Crystal record: W2Se3Te (P21/m)

The starting structure is that of WSe2 (P6_3/mmc), with 1/4 of the Se replaced by Te in one ordered arrangement.

Method
We optimised the atoms and lattice with plane-wave PBE+D3(BJ) in GPAW, keeping the symmetry. We then ran the hybrid HSE06 (VASP) on the result. For comparison we relaxed it with the machine-learned potential PET-MAD-S 1.6+D3(BJ).

Computing times, on virtual CPUs of a shared server
Method | k-points | One run
PBE+D3(BJ) (GPAW) | 5×8×2 | 1.7 min on 4 CPUs
r2SCAN+rVV10 (VASP) | 5×8×2 | not given
HSE06 (VASP) | 3×5×1 | not given
PET-MAD-S 1.6+D3(BJ) | n/a | under 1 s on 1 CPU
One run is the wall time to compute the 12-atom cell from scratch, at fixed geometry with those k-points, plus any analysis of its bands, orbitals and charges, which differs between methods.

The HSE06 k-mesh misses a band edge, which was reached by a step of 0.16 eV along the PBE+D3(BJ) bands. Spin-orbit coupling is left out of the properties listed below, though the crystal holds Te and W. In PBE+D3(BJ), the conduction edge lies off the points of symmetry and was only roughly located, which at times puts the electron mass 10% or more off.

Structure
The crystal is monoclinic, P21/m (No. 11), with a = 5.758 Å, b = 3.330 Å, c = 13.126 Å, β = 90.7°. Its sites are Se 2e (0.088, 3/4, 0.6161), 2e (0.407, 3/4, 0.1311), 2e (0.586, 1/4, 0.6130); Te 2e (0.903, 1/4, 0.1150); W 2e (0.081, 3/4, 0.2588), 2e (0.571, 1/4, 0.2591).

Stability
At 0 K, PET-MAD-S 1.6+D3(BJ) finds no imaginary vibration in a supercell of 24 atoms.

Properties
Property | Method and value
Band gap (eV) | PBE+D3(BJ) gives 0.68, HSE06 gives 1.15
Formation energy (eV/atom) | PBE+D3(BJ) gives −0.427, PET-MAD-S 1.6+D3(BJ) gives −0.473
Volume per atom (Å³) | PBE+D3(BJ) gives 20.97, PET-MAD-S 1.6+D3(BJ) gives 22.03
Bulk modulus (GPa) | PET-MAD-S 1.6+D3(BJ) gives 42
Harmonic-mean electron mass (m_e) | PBE+D3(BJ) gives 0.544

In PBE+D3(BJ) the gap is indirect; the valence edge is mainly W d and Se p; the conduction edge is mainly W d.